Computed properties of MgZrSb (I4/mmm)

The starting structure is a calculated one, made by putting other elements into a structure from the Materials Project or the Crystallography Open Database and relaxing it with the learned potential PET-OMat.

How was it computed?
Our DFT code relaxed the cell in r2SCAN, with our DFT code's soft PAW datasets, plane waves to 500 eV, Gaussian smearing of 0.1 eV. A copy was also relaxed with PBEsol (our DFT code) and the machine-learned potential PET-OMat-S.

Computing times, on virtual CPUs of a shared AMD EPYC server
Method | k-points | One run
r2SCAN (our DFT code) | 8×8×8 | 50 s on 1 CPU
r2SCAN (VASP) | 8×8×8 | not given
PBEsol (our DFT code) | 8×8×8 | 29 s on 1 CPU
r2SCAN+SOC (our DFT code) | 8×8×8 | 79 s on 2 CPUs
MS-B86bl (VASP) | 8×8×8 | not given
HSE06 (our DFT code) | 8×8×8 | 2.1 min on 8 CPUs
HSE12s+SOC (our DFT code) | 8×8×8 | 7.8 min on 16 CPUs
PET-OMat-S | n/a | under 1 s on 1 CPU
One run is the wall time to compute the 6-atom cell from scratch, at fixed geometry with those k-points, plus any analysis of its bands, orbitals and charges, which differs between methods.

The density of states is a broadened average over interpolated bands, and can be 20% or more from the value at the Fermi level itself.

What does the calculation predict?
Property | Method and value
Formation energy (eV/atom) | r2SCAN gives −0.594, PBEsol gives −0.537, PET-OMat-S gives −0.502
Volume per atom (Å³) | r2SCAN gives 23.50, PBEsol gives 22.83, PET-OMat-S gives 23.57
Bulk modulus (GPa) | PBEsol gives 73, PET-OMat-S gives 70
Density of states at E_F (states/eV per atom) | r2SCAN gives 0.47, PBEsol gives 0.44
Shear modulus (GPa) | PBEsol gives 34, PET-OMat-S gives 33
Debye temperature from elasticity (K) | PBEsol gives 286, PET-OMat-S gives 281
Highest phonon at Γ (cm⁻¹) | PBEsol gives 245, PET-OMat-S gives 238

It has no band gap in r2SCAN, and the states at the Fermi level are mainly Zr d. It has none in HSE06 or HSE12s+SOC either.

What is known of its stability?
At 0 K, PBEsol finds no imaginary vibration at the zone centre.

Where are the atoms?
{"space_group": "I4/mmm (No. 139)", "abc_angstrom": [4.364, 4.364, 14.813], "angles": [90, 90, 90], "sites": [["Mg", "4e", 0, 0, 0.1606], ["Zr", "4c", 0, 0.5, 0], ["Sb", "4e", 0, 0, 0.3557]]}